Relaxed structures: In2TiF6

In In2TiF6, one F atom in 18 (site 1 of 2) was replaced by O, S or Cl. All runs used one cell of 27 atoms, in which the atoms and the lattice relaxed.

O substituting for F (site 1 of 2) in In2TiF6 (C2/m), 1 in 18, spin-polarized, relaxed in PBEsol:
27
Lattice="-4.6403 0 -6.3102 0 -7.3016 0 -5.5012 3.6508 5.7911" pbc="T T T"
F -4.945 -6.015 -4.992
F -4.945 -1.287 -4.992
In -4.486 -3.651 -4.278
In -7.162 -3.651 -2.377
In -3.272 0 -1.97
F -6.536 -1.305 -1.681
F -6.536 1.305 -1.681
F -3.371 -4.964 -1.48
F -3.371 -2.337 -1.48
F -8.549 0 -0.558
Ti -10.001 -3.651 -0.531
Ti -6.681 0 -0.374
O -8.241 -3.651 -0.322
F -4.775 0 -0.259
F -1.976 0 -0.254
F -5.354 -3.651 -0.18
Ti -3.423 -3.651 -0.101
F -1.546 -3.651 -0.028
F -6.799 -1.312 0.991
F -6.799 1.312 0.991
F -3.511 -4.958 1.191
F -3.511 -2.344 1.191
In -6.989 -3.651 1.4
In -2.727 0 2.007
In -5.666 0 3.661
F -5.403 -2.354 4.42
F -5.403 2.354 4.42

S substituting for F (site 1 of 2) in In2TiF6 (C2/m), 1 in 18, spin-polarized, relaxed in PBEsol:
27
Lattice="-4.2009 0 -5.7628 0 -7.4177 0 -6.3693 3.7089 6.3268" pbc="T T T"
Ti -4.429 0 -5.483
F -4.714 -6.089 -4.164
F -4.714 -1.329 -4.164
In -5.383 -3.709 -3.444
In -3.197 0 -2.129
F -3.688 -4.991 -1.516
F -3.688 -2.426 -1.516
In -7.59 -3.709 -1.163
F -7.113 -1.344 -0.951
F -7.113 1.344 -0.951
Ti -3.556 -3.709 -0.189
F -1.675 -3.709 -0.167
F -4.96 0 -0.176
F -5.469 -3.709 0.024
F -2.15 0 0.06
Ti -6.787 0 0.355
F -8.594 0 0.757
F -3.493 -4.99 1.182
S -8.447 -3.709 1.188
F -3.493 -2.428 1.182
F -6.355 -1.288 1.641
F -6.355 1.288 1.641
In -3.606 0 1.992
In -6.034 -3.709 2.474
In -5.993 0 4.586
F -6.506 -2.42 5.251
F -6.506 2.42 5.251

Cl substituting for F (site 1 of 2) in In2TiF6 (C2/m), 1 in 18, relaxed in PBEsol:
27
Lattice="-4.2434 0 -5.9752 0 -7.5164 0 -6.2658 3.7582 6.3725" pbc="T T T"
F -4.1 -6.219 -4.647
F -4.1 -1.297 -4.647
In -3.621 -3.758 -4.096
In -6.317 -3.758 -2.042
In -3.463 0 -1.771
F -6.818 -1.289 -1.336
F -6.818 1.289 -1.336
F -3.424 -5.053 -0.954
F -3.424 -2.463 -0.954
Cl -8.541 -3.758 -0.299
F -8.851 0 -0.067
Ti -6.953 0 0.005
F -5.044 0 0.138
Ti -0.332 0 0.081
F -1.494 -3.758 0.349
F -5.302 -3.758 0.385
Ti -3.408 -3.758 0.39
F -2.126 0 0.569
F -7.009 -1.295 1.352
F -7.009 1.295 1.352
F -3.392 -5.054 1.737
F -3.392 -2.462 1.737
In -7.077 -3.758 2.118
In -3.922 0 2.372
In -6.827 0 4.395
F -6.929 -2.453 5.167
F -6.929 2.454 5.167
